Relaxed structures: CaCo2BP

In CaCo2BP, one Co atom in 10 was replaced by Mn, Fe or Pd. All runs used one cell of 25 atoms, in which the atoms and the lattice relaxed.

CaCo2BP (I4mm), relaxed in r2SCAN:
{"group": "I4mm", "cell": {"a": 3.599, "c": 10.369}, "sites": [["B", "2a", 0, 0, 0.6567], ["Ca", "2a", 0, 0, 0.0002], ["Co", "4b", 0, 0.5, 0.238], ["P", "2a", 0, 0, 0.3539]]}

CaCo2BP (I4mm), relaxed in r2SCAN+rVV10:
{"group": "I4mm", "cell": {"a": 3.593, "c": 10.261}, "sites": [["B", "2a", 0, 0, 0.6551], ["Ca", "2a", 0, 0, 0.0003], ["Co", "4b", 0, 0.5, 0.2381], ["P", "2a", 0, 0, 0.3552]]}

CaCo2BP (I4mm), relaxed in HSE06:
{"group": "I4mm", "cell": {"a": 3.605, "c": 10.231}, "sites": [["B", "2a", 0, 0, 0.6592], ["Ca", "2a", 0, 0, 0.0004], ["Co", "4b", 0, 0.5, 0.2378], ["P", "2a", 0, 0, 0.3515]]}

Mn substituting for Co in CaCo2BP (I4mm), 1 in 10, relaxed in r2SCAN:
25
Lattice="1.8112 -5.4358 5.1363 1.8112 -5.4358 -5.1363 5.4333 1.8118 5.1363" pbc="T T T"
Co 3.612 -5.458 -2.688
Co 1.823 -3.634 -2.694
P 1.814 -5.441 -1.506
Ca 3.622 -7.248 0.001
Ca 3.615 -3.625 0.006
Ca 0.007 0.001 0.006
B 5.458 -9.064 1.618
B 5.422 -5.434 1.612
B 1.811 -1.812 1.621
B 5.445 -1.814 1.612
Co 5.416 -7.232 2.446
Co 3.611 -5.426 2.443
Co 7.234 -5.438 2.437
Co 1.822 -3.602 2.449
Co 5.433 -3.624 2.447
Co 3.633 -1.81 2.437
P 3.622 -7.248 3.617
P 7.24 -7.248 3.632
P 3.619 -3.619 3.63
P 3.626 0 3.632
Ca 5.434 -5.438 5.127
Ca 5.433 -1.809 5.127
B 7.22 -3.62 6.754
Co 7.262 -5.451 7.582
Mn 5.433 -3.624 7.612

Mn substituting for Co in CaCo2BP (I4mm), 1 in 10, relaxed in PBEsol:
25
Lattice="1.8072 -5.4223 4.9756 1.8072 -5.4223 -4.9756 5.4214 1.8074 4.9756" pbc="T T T"
Co 3.605 -5.441 -2.601
Co 1.818 -3.624 -2.605
P 1.809 -5.427 -1.413
Ca 3.614 -7.23 0.002
Ca 3.607 -3.615 0.007
Ca 0.007 0.001 0.007
B 5.441 -9.041 1.507
B 5.411 -5.421 1.514
B 1.807 -1.807 1.523
B 5.432 -1.808 1.514
Co 5.406 -7.218 2.372
Co 3.603 -5.413 2.37
Co 7.219 -5.425 2.365
Co 1.817 -3.596 2.374
Co 5.421 -3.615 2.374
Co 3.624 -1.805 2.365
P 3.614 -7.23 3.548
P 7.225 -7.231 3.564
P 3.612 -3.61 3.562
P 3.617 0.002 3.564
Ca 5.422 -5.428 4.968
Ca 5.421 -1.802 4.968
B 7.209 -3.612 6.483
Co 7.244 -5.435 7.348
Mn 5.421 -3.615 7.37

Mn substituting for Co in CaCo2BP (I4mm), 1 in 10, relaxed in r2SCAN+rVV10:
25
Lattice="1.8081 -5.4263 5.0839 1.8081 -5.4263 -5.0839 5.4239 1.8086 5.0839" pbc="T T T"
Co 3.606 -5.448 -2.659
Co 1.82 -3.627 -2.665
P 1.811 -5.431 -1.478
Ca 3.616 -7.235 0.002
Ca 3.608 -3.618 0.007
Ca 0.008 0 0.007
B 5.448 -9.048 1.582
B 5.413 -5.425 1.58
B 1.808 -1.809 1.59
B 5.435 -1.81 1.58
Co 5.407 -7.22 2.422
Co 3.604 -5.417 2.419
Co 7.221 -5.429 2.414
Co 1.818 -3.596 2.425
Co 5.424 -3.618 2.423
Co 3.627 -1.806 2.414
P 3.616 -7.235 3.593
P 7.228 -7.236 3.609
P 3.613 -3.613 3.606
P 3.62 0.001 3.609
Ca 5.424 -5.43 5.075
Ca 5.424 -1.805 5.075
B 7.208 -3.614 6.666
Co 7.249 -5.441 7.506
Mn 5.424 -3.618 7.533

Mn substituting for Co in CaCo2BP (I4mm), 1 in 10, relaxed in HSE06:
25
Lattice="1.8151 -5.4548 5.0536 1.8151 -5.4548 -5.0536 5.4447 1.8181 5.0536" pbc="T T T"
Co 1.831 -3.648 -2.656
Co 3.617 -5.482 -2.643
P 1.819 -5.457 -1.506
Ca 3.63 -7.273 -0.003
Ca 3.62 -3.634 0.004
Ca 0.01 -0.003 0.004
B 5.49 -9.096 1.619
B 5.433 -5.452 1.611
B 1.815 -1.818 1.634
B 5.456 -1.821 1.611
Co 5.424 -7.251 2.4
Co 7.246 -5.457 2.407
Co 3.614 -5.443 2.397
Co 1.828 -3.61 2.411
Co 5.445 -3.637 2.406
Co 3.643 -1.816 2.407
P 3.63 -7.273 3.52
P 7.254 -7.284 3.545
P 3.626 -3.634 3.547
P 3.636 0.011 3.545
Ca 5.443 -5.457 5.045
Ca 5.447 -1.816 5.045
B 7.215 -3.632 6.672
Co 7.281 -5.478 7.454
Mn 5.445 -3.637 7.5

Fe substituting for Co in CaCo2BP (I4mm), 1 in 10, relaxed in r2SCAN:
25
Lattice="1.8045 -5.4179 5.1527 1.8045 -5.4179 -5.1527 5.4138 1.8061 5.1527" pbc="T T T"
Co 3.603 -5.431 -2.698
Co 1.812 -3.618 -2.701
P 1.805 -5.421 -1.507
Ca 3.609 -7.224 0.001
Ca 3.607 -3.612 0.002
Ca 0.002 0 0.002
B 5.443 -9.032 1.625
B 5.406 -5.416 1.614
B 1.805 -1.806 1.617
B 5.421 -1.807 1.614
Co 7.213 -5.419 2.449
Co 3.614 -1.805 2.449
Co 5.405 -7.215 2.453
Co 3.602 -5.412 2.452
Co 1.81 -3.599 2.455
Co 5.414 -3.612 2.453
P 3.609 -7.224 3.637
P 7.216 -7.229 3.64
P 3.608 -3.609 3.646
P 3.611 0.006 3.64
Ca 5.414 -5.419 5.149
Ca 5.413 -1.804 5.149
B 7.189 -3.609 6.778
Co 7.227 -5.427 7.606
Fe 5.414 -3.612 7.628

Fe substituting for Co in CaCo2BP (I4mm), 1 in 10, relaxed in PBEsol:
25
Lattice="1.8006 -5.4053 4.9958 1.8006 -5.4053 -4.9958 5.4021 1.8019 4.9958" pbc="T T T"
Co 3.596 -5.416 -2.614
Co 1.807 -3.609 -2.615
Ca 3.601 -7.207 0.003
Ca 3.599 -3.604 0.003
Ca 0.003 0.001 0.003
B 5.428 -9.011 1.523
B 5.395 -5.404 1.516
B 1.801 -1.802 1.519
B 5.409 -1.803 1.516
Co 5.394 -7.199 2.381
Co 3.594 -5.4 2.381
Co 7.198 -5.406 2.377
Co 1.806 -3.592 2.382
Co 5.402 -3.603 2.381
Co 3.606 -1.801 2.377
P 3.601 -7.207 3.571
P 7.201 -7.213 3.572
P 3.601 -3.6 3.579
P 7.203 -3.607 3.579
P 3.603 0.006 3.572
Ca 5.403 -5.408 4.994
Ca 5.401 -1.799 4.994
B 7.177 -3.601 6.519
Co 7.211 -5.413 7.377
Fe 5.402 -3.603 7.395

Fe substituting for Co in CaCo2BP (I4mm), 1 in 10, relaxed in r2SCAN+rVV10:
25
Lattice="1.8015 -5.4089 5.1 1.8015 -5.4089 -5.1 5.4049 1.8031 5.1" pbc="T T T"
Co 3.597 -5.421 -2.669
Co 1.809 -3.612 -2.672
P 1.802 -5.412 -1.479
Ca 3.603 -7.212 0.002
Ca 3.6 -3.606 0.003
Ca 0.003 0 0.003
B 5.433 -9.017 1.591
B 5.397 -5.407 1.581
B 1.802 -1.803 1.584
B 5.412 -1.804 1.581
Co 5.396 -7.203 2.429
Co 3.596 -5.403 2.428
Co 7.201 -5.41 2.425
Co 1.807 -3.593 2.431
Co 5.405 -3.606 2.429
Co 3.609 -1.802 2.425
P 3.603 -7.212 3.613
P 7.204 -7.218 3.615
P 3.602 -3.603 3.621
P 3.605 0.006 3.615
Ca 5.405 -5.411 5.098
Ca 5.405 -1.801 5.098
B 7.177 -3.603 6.691
Co 7.215 -5.418 7.529
Fe 5.405 -3.606 7.55

Fe substituting for Co in CaCo2BP (I4mm), 1 in 10, relaxed in HSE06:
25
Lattice="1.808 -5.4315 5.0763 1.808 -5.4315 -5.0763 5.4242 1.8106 5.0763" pbc="T T T"
Co 3.609 -5.447 -2.657
Co 1.817 -3.627 -2.665
Ca 3.616 -7.242 0
Ca 3.612 -3.619 0.001
Ca 0.004 -0.001 0.001
B 5.467 -9.055 1.631
B 5.416 -5.43 1.614
B 1.808 -1.81 1.624
B 5.432 -1.812 1.614
Co 5.414 -7.23 2.414
Co 3.607 -5.425 2.412
Co 7.225 -5.433 2.415
Co 1.815 -3.606 2.42
Co 5.424 -3.621 2.413
Co 3.623 -1.809 2.415
P 7.23 -7.253 3.558
P 3.616 -7.242 3.552
P 3.616 -3.619 3.566
P 7.232 -3.623 3.566
P 3.619 0.011 3.558
Ca 5.423 -5.431 5.074
Ca 5.425 -1.811 5.074
B 7.189 -3.618 6.707
Co 7.243 -5.444 7.491
Fe 5.424 -3.621 7.525

Pd substituting for Co in CaCo2BP (I4mm), 1 in 10, relaxed in r2SCAN:
25
Lattice="1.8141 -5.4396 5.2151 1.8141 -5.4396 -5.2151 5.4423 1.8132 5.2151" pbc="T T T"
Co 3.611 -5.451 -2.731
Co 1.79 -3.626 -2.716
Ca 3.628 -7.253 0.016
Ca 3.636 -3.628 -0.004
B 5.289 -9.066 1.592
B 1.967 -5.44 1.592
B 1.814 -1.813 1.64
B 5.454 -5.438 1.654
B 5.431 -1.815 1.654
Co 5.43 -7.24 2.493
Co 3.653 -5.44 2.499
Co 7.257 -5.425 2.476
Co 1.831 -3.615 2.484
Co 5.442 -3.626 2.488
Co 3.627 -1.827 2.476
P 3.628 -7.253 3.709
P 7.262 -7.155 3.737
P 3.631 -3.627 3.696
P 7.253 -3.626 3.696
P 3.623 -0.098 3.737
Ca 9.063 -9.064 5.211
Ca 5.43 -5.457 5.199
Ca 5.455 -1.796 5.199
Pd 5.442 -3.626 7.6
Co 7.269 -5.452 7.708

Pd substituting for Co in CaCo2BP (I4mm), 1 in 10, relaxed in PBEsol:
25
Lattice="1.8107 -5.4377 5.0228 1.8107 -5.4377 -5.0228 5.4323 1.8126 5.0228" pbc="T T T"
Co 3.608 -5.448 -2.628
Co 1.791 -3.627 -2.616
P 1.812 -5.436 -1.412
Ca 3.622 -7.25 0.016
Ca 3.632 -3.623 -0.002
Ca 7.233 -3.627 -0.002
B 5.293 -9.064 1.468
B 1.95 -5.437 1.468
B 5.442 -5.436 1.54
B 1.811 -1.813 1.53
B 5.423 -1.815 1.54
Co 5.422 -7.24 2.399
Co 3.641 -5.436 2.407
Co 7.243 -5.422 2.392
Co 1.825 -3.615 2.395
Co 5.432 -3.625 2.406
Co 3.621 -1.828 2.392
P 3.622 -7.25 3.61
P 7.247 -7.153 3.65
P 3.62 -3.627 3.611
P 3.617 -0.097 3.65
Ca 5.417 -5.457 5.009
Ca 5.448 -1.793 5.009
Pd 5.432 -3.625 7.336
Co 7.253 -5.448 7.422

Pd substituting for Co in CaCo2BP (I4mm), 1 in 10, relaxed in r2SCAN+rVV10:
25
Lattice="1.8107 -5.4316 5.1572 1.8107 -5.4316 -5.1572 5.4321 1.8106 5.1572" pbc="T T T"
Co 3.605 -5.443 -2.7
Co 1.787 -3.621 -2.685
Ca 3.621 -7.242 0.017
Ca 3.631 -3.621 -0.003
Ca 7.233 -3.621 -0.003
B 5.281 -9.053 1.554
B 1.961 -5.432 1.554
B 5.443 -5.43 1.618
B 1.811 -1.811 1.604
B 5.421 -1.812 1.618
Co 5.42 -7.23 2.465
Co 3.645 -5.431 2.472
Co 7.244 -5.417 2.451
Co 1.827 -3.609 2.458
Co 5.432 -3.621 2.464
Co 3.621 -1.825 2.451
P 3.621 -7.242 3.679
P 7.248 -7.144 3.71
P 3.623 -3.622 3.67
P 7.241 -3.62 3.67
P 3.616 -0.098 3.71
Ca 5.419 -5.448 5.144
Ca 5.446 -1.794 5.144
Pd 5.432 -3.621 7.521
Co 7.255 -5.444 7.622

Pd substituting for Co in CaCo2BP (I4mm), 1 in 10, relaxed in HSE06:
25
Lattice="1.8139 -5.4405 5.1686 1.8139 -5.4405 -5.1686 5.4414 1.8134 5.1686" pbc="T T T"
Co 3.614 -5.452 -2.709
Co 1.791 -3.627 -2.694
Ca 3.628 -7.254 0.024
Ca 3.631 -3.63 0.001
Ca 7.252 -3.624 0.001
B 5.29 -9.067 1.602
B 1.966 -5.441 1.602
B 1.814 -1.814 1.644
B 5.454 -5.438 1.66
B 5.429 -1.817 1.66
Co 7.257 -5.425 2.445
Co 3.626 -1.829 2.445
Co 5.434 -7.24 2.469
Co 3.65 -5.441 2.474
Co 1.828 -3.616 2.46
Co 5.442 -3.627 2.461
P 3.628 -7.254 3.648
P 3.631 -3.626 3.638
P 7.252 -3.629 3.638
P 7.263 -7.146 3.687
P 3.62 -0.109 3.687
Ca 5.428 -5.46 5.154
Ca 5.455 -1.794 5.154
Pd 5.442 -3.627 7.549
Co 7.263 -5.454 7.638
